Crystal record: TaRuAgAl (F-43m)

The starting structure is that of TaRu2Al (Fm-3m), with 1/2 of the Ru replaced by Ag in one ordered arrangement.

Method
The geometry is from PBE (GPAW, 550 eV cutoff) under symmetry constraints. Values from the machine-learned potential PET-OMAD-S follow a separate relaxation.

Computing times, on virtual CPUs of a shared server
Method | k-points | One run
PBE (GPAW) | 11×11×11 | 52 s on 2 CPUs
r2SCAN+rVV10 (VASP) | 11×11×11 | not given
PET-OMAD-S | n/a | under 1 s on 1 CPU
One run is the wall time to compute the 4-atom cell from scratch, at fixed geometry with those k-points, plus any analysis of its bands, orbitals and charges, which differs between methods.

A machine-learned potential finds that this structure, once disturbed, distorts and gains at least 39 meV per atom. The density of states is a broadened average over interpolated bands, and can be 20% or more from the value at the Fermi level itself. The Fermi velocity is from interpolated bands, which at times puts it 10 to 20% too low.

Structure
The crystal is cubic (F-43m). Its primitive cell in POSCAR format:
TaRuAgAl
1.0
0 3.1755 3.1755
3.1755 0 3.1755
3.1755 3.1755 0
Al Ru Ag Ta
1 1 1 1
Direct
0.5 0.5 0.5
0.75 0.75 0.75
0.25 0.25 0.25
0 0 0

Stability
At 0 K, PET-OMAD-S finds a vibration that is very soft or unstable.

Properties
Property | PBE | PET-OMAD-S
Formation energy (eV/atom) | −0.082 | −0.112
Volume per atom (Å³) | 16.01 | 15.41
Bulk modulus (GPa) | n/a | 189
Density of states at E_F (states/eV per atom) | 0.96 | n/a
Mean Fermi velocity (10⁵ m/s) | 2.6 | n/a

It has no band gap in PBE, and the states at the Fermi level are mainly Ta d and Ru d.